Relaxed structures: SnSiGe2

In SnSiGe2, one Ge atom in 16 (next to 4 Si) was replaced by C, P or Bi. All runs used one cell of 32 atoms, in which the atoms and the lattice relaxed.

SnSiGe2 (P-4m2), relaxed in r2SCAN (our DFT code):
{"group": "P-4m2", "cell": {"a": 4.119, "c": 11.697}, "sites": [["Ge", "1b", 0.5, 0.5, 0], ["Ge", "1c", 0.5, 0.5, 0.5], ["Ge", "2e", 0, 0, 0.2729], ["Si", "2g", 0, 0.5, 0.6143], ["Sn", "2g", 0, 0.5, 0.1356]]}

SnSiGe2 (P-4m2), relaxed in PBEsol (our DFT code):
{"group": "P-4m2", "cell": {"a": 4.116, "c": 11.643}, "sites": [["Ge", "1b", 0.5, 0.5, 0], ["Ge", "1c", 0.5, 0.5, 0.5], ["Ge", "2e", 0, 0, 0.2738], ["Si", "2g", 0, 0.5, 0.614], ["Sn", "2g", 0, 0.5, 0.1361]]}

SnSiGe2 (P-4m2), relaxed in GAM (VASP):
{"group": "P-4m2", "cell": {"a": 4.205, "c": 11.981}, "sites": [["Ge", "1b", 0.5, 0.5, 0], ["Ge", "1c", 0.5, 0.5, 0.5], ["Ge", "2e", 0, 0, 0.2754], ["Si", "2g", 0, 0.5, 0.613], ["Sn", "2g", 0, 0.5, 0.1369]]}

SnSiGe2 (P-4m2), relaxed in LDA (VASP):
{"group": "P-4m2", "cell": {"a": 4.101, "c": 11.596}, "sites": [["Ge", "1b", 0.5, 0.5, 0], ["Ge", "1c", 0.5, 0.5, 0.5], ["Ge", "2e", 0, 0, 0.2735], ["Si", "2g", 0, 0.5, 0.6141], ["Sn", "2g", 0, 0.5, 0.136]]}

SnSiGe2 (P-4m2), relaxed in r2SCAN+SOC (our DFT code):
{"group": "P-4m2", "cell": {"a": 4.118, "c": 11.695}, "sites": [["Ge", "1a", 0, 0, 0], ["Ge", "1d", 0, 0, 0.5], ["Ge", "2f", 0.5, 0.5, 0.2729], ["Si", "2g", 0, 0.5, 0.3856], ["Sn", "2g", 0, 0.5, 0.8644]]}

SnSiGe2 (P-4m2), relaxed in HSE06 (our DFT code):
{"group": "P-4m2", "cell": {"a": 4.117, "c": 11.726}, "sites": [["Ge", "1b", 0.5, 0.5, 0], ["Ge", "1c", 0.5, 0.5, 0.5], ["Ge", "2e", 0, 0, 0.2724], ["Si", "2g", 0, 0.5, 0.6145], ["Sn", "2g", 0, 0.5, 0.1355]]}

C substituting for Ge (next to 4 Si) in SnSiGe2 (P-4m2), 1 in 16, relaxed in r2SCAN (our DFT code):
{"group": "I-4m2", "cell": {"a": 8.141, "c": 22.989}, "sites": [["C", "2c", 0, 0.5, 0.25], ["Ge", "2a", 0, 0, 0], ["Ge", "2b", 0, 0, 0.5], ["Ge", "2d", 0, 0.5, 0.75], ["Ge", "4e", 0, 0, 0.2494], ["Ge", "4f", 0, 0.5, 0.5086], ["Ge", "16j", 0.2387, 0.2587, 0.3598], ["Si", "8i", 0, 0.2462, 0.6925], ["Si", "8i", 0, 0.2889, 0.2024], ["Sn", "8i", 0, 0.2383, 0.9256], ["Sn", "8i", 0, 0.2557, 0.4351]]}

C substituting for Ge (next to 4 Si) in SnSiGe2 (P-4m2), 1 in 16, relaxed in PBEsol (our DFT code):
{"group": "I-4m2", "cell": {"a": 8.137, "c": 22.829}, "sites": [["C", "2c", 0, 0.5, 0.25], ["Ge", "2a", 0, 0, 0], ["Ge", "2b", 0, 0, 0.5], ["Ge", "2d", 0, 0.5, 0.75], ["Ge", "4e", 0, 0, 0.2478], ["Ge", "4f", 0, 0.5, 0.5103], ["Ge", "16j", 0.237, 0.2595, 0.3589], ["Si", "8i", 0, 0.245, 0.6929], ["Si", "8i", 0, 0.2909, 0.2036], ["Sn", "8i", 0, 0.2364, 0.9242], ["Sn", "8i", 0, 0.2574, 0.4354]]}

C substituting for Ge (next to 4 Si) in SnSiGe2 (P-4m2), 1 in 16, relaxed in GAM (VASP):
{"group": "I-4m2", "cell": {"a": 8.302, "c": 23.592}, "sites": [["C", "2c", 0, 0.5, 0.25], ["Ge", "2a", 0, 0, 0], ["Ge", "2b", 0, 0, 0.5], ["Ge", "2d", 0, 0.5, 0.75], ["Ge", "4e", 0, 0, 0.2502], ["Ge", "4f", 0, 0.5, 0.5077], ["Ge", "16j", 0.2389, 0.2581, 0.3586], ["Si", "8i", 0, 0.2467, 0.6931], ["Si", "8i", 0, 0.2907, 0.2031], ["Sn", "8i", 0, 0.239, 0.9254], ["Sn", "8i", 0, 0.2545, 0.4341]]}

C substituting for Ge (next to 4 Si) in SnSiGe2 (P-4m2), 1 in 16, relaxed in r2SCAN+SOC (our DFT code):
{"group": "I-4m2", "cell": {"a": 8.139, "c": 22.986}, "sites": [["C", "2c", 0, 0.5, 0.25], ["Ge", "2a", 0, 0, 0], ["Ge", "2b", 0, 0, 0.5], ["Ge", "2d", 0, 0.5, 0.75], ["Ge", "4e", 0, 0, 0.2495], ["Ge", "4f", 0, 0.5, 0.5086], ["Ge", "16j", 0.2387, 0.2587, 0.3598], ["Si", "8i", 0, 0.2462, 0.6925], ["Si", "8i", 0, 0.289, 0.2024], ["Sn", "8i", 0, 0.2383, 0.9256], ["Sn", "8i", 0, 0.2557, 0.435]]}

C substituting for Ge (next to 4 Si) in SnSiGe2 (P-4m2), 1 in 16, relaxed in HSE06 (our DFT code):
{"group": "I-4m2", "cell": {"a": 8.134, "c": 23.046}, "sites": [["C", "2c", 0, 0.5, 0.25], ["Ge", "2a", 0, 0, 0], ["Ge", "2b", 0, 0, 0.5], ["Ge", "2d", 0, 0.5, 0.75], ["Ge", "4e", 0, 0, 0.2509], ["Ge", "4f", 0, 0.5, 0.5085], ["Ge", "16j", 0.2391, 0.2584, 0.3608], ["Si", "8i", 0, 0.2471, 0.692], ["Si", "8i", 0, 0.289, 0.2016], ["Sn", "8i", 0, 0.2384, 0.9262], ["Sn", "8i", 0, 0.2553, 0.4354]]}

C substituting for Ge (next to 4 Si) in SnSiGe2 (P-4m2), 1 in 16, relaxed in LDA (CP2K):
{"group": "I-4m2", "cell": {"a": 8.033, "c": 22.536}, "sites": [["C", "2c", 0, 0.5, 0.25], ["Ge", "2a", 0, 0, 0], ["Ge", "2b", 0, 0, 0.5], ["Ge", "2d", 0, 0.5, 0.75], ["Ge", "4e", 0, 0, 0.2488], ["Ge", "4f", 0, 0.5, 0.5092], ["Ge", "16j", 0.2382, 0.259, 0.3603], ["Si", "8i", 0, 0.2458, 0.6923], ["Si", "8i", 0, 0.2896, 0.2025], ["Sn", "8i", 0, 0.2377, 0.9255], ["Sn", "8i", 0, 0.256, 0.4355]]}

P substituting for Ge (next to 4 Si) in SnSiGe2 (P-4m2), 1 in 16, relaxed in r2SCAN (our DFT code):
{"group": "I-4m2", "cell": {"a": 8.263, "c": 23.059}, "sites": [["Ge", "2a", 0, 0, 0], ["Ge", "2b", 0, 0, 0.5], ["Ge", "2d", 0, 0.5, 0.75], ["Ge", "4e", 0, 0, 0.2501], ["Ge", "4f", 0, 0.5, 0.5038], ["Ge", "16j", 0.2451, 0.2524, 0.362], ["P", "2c", 0, 0.5, 0.25], ["Si", "8i", 0, 0.2488, 0.693], ["Si", "8i", 0, 0.2552, 0.1959], ["Sn", "8i", 0, 0.2448, 0.9293], ["Sn", "8i", 0, 0.253, 0.4334]]}

P substituting for Ge (next to 4 Si) in SnSiGe2 (P-4m2), 1 in 16, relaxed in PBEsol (our DFT code):
{"group": "I-4m2", "cell": {"a": 8.258, "c": 22.975}, "sites": [["Ge", "2a", 0, 0, 0], ["Ge", "2b", 0, 0, 0.5], ["Ge", "2d", 0, 0.5, 0.75], ["Ge", "4e", 0, 0, 0.2501], ["Ge", "4f", 0, 0.5, 0.5045], ["Ge", "16j", 0.2445, 0.2524, 0.3618], ["P", "2c", 0, 0.5, 0.25], ["Si", "8i", 0, 0.2488, 0.6931], ["Si", "8i", 0, 0.2559, 0.196], ["Sn", "8i", 0, 0.2442, 0.9288], ["Sn", "8i", 0, 0.2535, 0.4336]]}

P substituting for Ge (next to 4 Si) in SnSiGe2 (P-4m2), 1 in 16, relaxed in GAM (VASP):
{"group": "I-4m2", "cell": {"a": 8.419, "c": 23.69}, "sites": [["Ge", "2a", 0, 0, 0], ["Ge", "2b", 0, 0, 0.5], ["Ge", "2d", 0, 0.5, 0.75], ["Ge", "4e", 0, 0, 0.2504], ["Ge", "4f", 0, 0.5, 0.5036], ["Ge", "16j", 0.2448, 0.2523, 0.3608], ["P", "2c", 0, 0.5, 0.25], ["Si", "8i", 0, 0.2489, 0.6935], ["Si", "8i", 0, 0.2593, 0.197], ["Sn", "8i", 0, 0.2447, 0.9287], ["Sn", "8i", 0, 0.2525, 0.4328]]}

P substituting for Ge (next to 4 Si) in SnSiGe2 (P-4m2), 1 in 16, relaxed in r2SCAN+SOC (our DFT code):
{"group": "I-4m2", "cell": {"a": 8.26, "c": 23.058}, "sites": [["Ge", "2a", 0, 0, 0], ["Ge", "2b", 0, 0, 0.5], ["Ge", "2d", 0, 0.5, 0.75], ["Ge", "4e", 0, 0, 0.2501], ["Ge", "4f", 0, 0.5, 0.5038], ["Ge", "16j", 0.2451, 0.2524, 0.362], ["P", "2c", 0, 0.5, 0.25], ["Si", "8i", 0, 0.2488, 0.6929], ["Si", "8i", 0, 0.2552, 0.1958], ["Sn", "8i", 0, 0.2449, 0.9293], ["Sn", "8i", 0, 0.253, 0.4334]]}

P substituting for Ge (next to 4 Si) in SnSiGe2 (P-4m2), 1 in 16, relaxed in HSE06 (our DFT code):
{"group": "I-4m2", "cell": {"a": 8.256, "c": 23.135}, "sites": [["Ge", "2a", 0, 0, 0], ["Ge", "2b", 0, 0, 0.5], ["Ge", "2d", 0, 0.5, 0.75], ["Ge", "4e", 0, 0, 0.2501], ["Ge", "4f", 0, 0.5, 0.5039], ["Ge", "16j", 0.2449, 0.2522, 0.3623], ["P", "2c", 0, 0.5, 0.25], ["Si", "8i", 0, 0.2488, 0.6929], ["Si", "8i", 0, 0.2557, 0.1957], ["Sn", "8i", 0, 0.2447, 0.9294], ["Sn", "8i", 0, 0.2531, 0.4335]]}

P substituting for Ge (next to 4 Si) in SnSiGe2 (P-4m2), 1 in 16, relaxed in LDA (CP2K):
{"group": "I-4m2", "cell": {"a": 8.151, "c": 22.619}, "sites": [["Ge", "2a", 0, 0, 0], ["Ge", "2b", 0, 0, 0.5], ["Ge", "2d", 0, 0.5, 0.75], ["Ge", "4e", 0, 0, 0.2501], ["Ge", "4f", 0, 0.5, 0.504], ["Ge", "16j", 0.2449, 0.2524, 0.3627], ["P", "2c", 0, 0.5, 0.25], ["Si", "8i", 0, 0.2488, 0.6926], ["Si", "8i", 0, 0.255, 0.1955], ["Sn", "8i", 0, 0.2446, 0.9295], ["Sn", "8i", 0, 0.2531, 0.4338]]}

Bi substituting for Ge (next to 4 Si) in SnSiGe2 (P-4m2), 1 in 16, relaxed in r2SCAN (our DFT code):
{"group": "I-4m2", "cell": {"a": 8.338, "c": 23.473}, "sites": [["Bi", "2c", 0, 0.5, 0.25], ["Ge", "2a", 0, 0, 0], ["Ge", "2b", 0, 0, 0.5], ["Ge", "2d", 0, 0.5, 0.75], ["Ge", "4e", 0, 0, 0.2507], ["Ge", "4f", 0, 0.5, 0.0029], ["Ge", "16j", 0.2456, 0.2536, 0.6352], ["Si", "8i", 0, 0.2278, 0.1869], ["Si", "8i", 0, 0.2521, 0.6932], ["Sn", "8i", 0, 0.2485, 0.4313], ["Sn", "8i", 0, 0.2538, 0.9343]]}

Bi substituting for Ge (next to 4 Si) in SnSiGe2 (P-4m2), 1 in 16, relaxed in PBEsol (our DFT code):
{"group": "I-4m2", "cell": {"a": 8.33, "c": 23.383}, "sites": [["Bi", "2c", 0, 0.5, 0.25], ["Ge", "2a", 0, 0, 0], ["Ge", "2b", 0, 0, 0.5], ["Ge", "2d", 0, 0.5, 0.75], ["Ge", "4e", 0, 0, 0.251], ["Ge", "4f", 0, 0.5, 0.0029], ["Ge", "16j", 0.2454, 0.2534, 0.6354], ["Si", "8i", 0, 0.2278, 0.187], ["Si", "8i", 0, 0.2522, 0.6934], ["Sn", "8i", 0, 0.2484, 0.4312], ["Sn", "8i", 0, 0.2537, 0.9342]]}

Bi substituting for Ge (next to 4 Si) in SnSiGe2 (P-4m2), 1 in 16, relaxed in GAM (VASP):
{"group": "I-4m2", "cell": {"a": 8.51, "c": 24.1}, "sites": [["Bi", "2c", 0, 0.5, 0.25], ["Ge", "2a", 0, 0, 0], ["Ge", "2b", 0, 0, 0.5], ["Ge", "2d", 0, 0.5, 0.75], ["Ge", "4e", 0, 0, 0.2503], ["Ge", "4f", 0, 0.5, 0.0023], ["Ge", "16j", 0.2461, 0.2532, 0.6363], ["Si", "8i", 0, 0.2294, 0.1879], ["Si", "8i", 0, 0.2519, 0.6939], ["Sn", "8i", 0, 0.249, 0.431], ["Sn", "8i", 0, 0.2532, 0.9335]]}

Bi substituting for Ge (next to 4 Si) in SnSiGe2 (P-4m2), 1 in 16, relaxed in LDA (VASP):
{"group": "I-4m2", "cell": {"a": 8.301, "c": 23.267}, "sites": [["Bi", "2c", 0, 0.5, 0.25], ["Ge", "2a", 0, 0, 0], ["Ge", "2b", 0, 0, 0.5], ["Ge", "2d", 0, 0.5, 0.75], ["Ge", "4e", 0, 0, 0.2512], ["Ge", "4f", 0, 0.5, 0.003], ["Ge", "16j", 0.2452, 0.2536, 0.6352], ["Si", "8i", 0, 0.2275, 0.1868], ["Si", "8i", 0, 0.2524, 0.6934], ["Sn", "8i", 0, 0.2482, 0.4312], ["Sn", "8i", 0, 0.2539, 0.9344]]}

Bi substituting for Ge (next to 4 Si) in SnSiGe2 (P-4m2), 1 in 16, relaxed in r2SCAN+SOC (our DFT code):
{"group": "I-4m2", "cell": {"a": 8.337, "c": 23.457}, "sites": [["Bi", "2c", 0, 0.5, 0.25], ["Ge", "2a", 0, 0, 0], ["Ge", "2b", 0, 0, 0.5], ["Ge", "2d", 0, 0.5, 0.75], ["Ge", "4e", 0, 0, 0.2509], ["Ge", "4f", 0, 0.5, 0.003], ["Ge", "16j", 0.2455, 0.2538, 0.6352], ["Si", "8i", 0, 0.2274, 0.1869], ["Si", "8i", 0, 0.2524, 0.6933], ["Sn", "8i", 0, 0.2483, 0.4312], ["Sn", "8i", 0, 0.2539, 0.9344]]}

Bi substituting for Ge (next to 4 Si) in SnSiGe2 (P-4m2), 1 in 16, relaxed in HSE06 (our DFT code):
{"group": "I-4m2", "cell": {"a": 8.327, "c": 23.495}, "sites": [["Bi", "2c", 0, 0.5, 0.25], ["Ge", "2a", 0, 0, 0], ["Ge", "2b", 0, 0, 0.5], ["Ge", "2d", 0, 0.5, 0.75], ["Ge", "4e", 0, 0, 0.251], ["Ge", "4f", 0, 0.5, 0.0029], ["Ge", "16j", 0.2456, 0.2538, 0.6351], ["Si", "8i", 0, 0.2278, 0.1871], ["Si", "8i", 0, 0.2522, 0.6932], ["Sn", "8i", 0, 0.2483, 0.4312], ["Sn", "8i", 0, 0.2537, 0.9344]]}
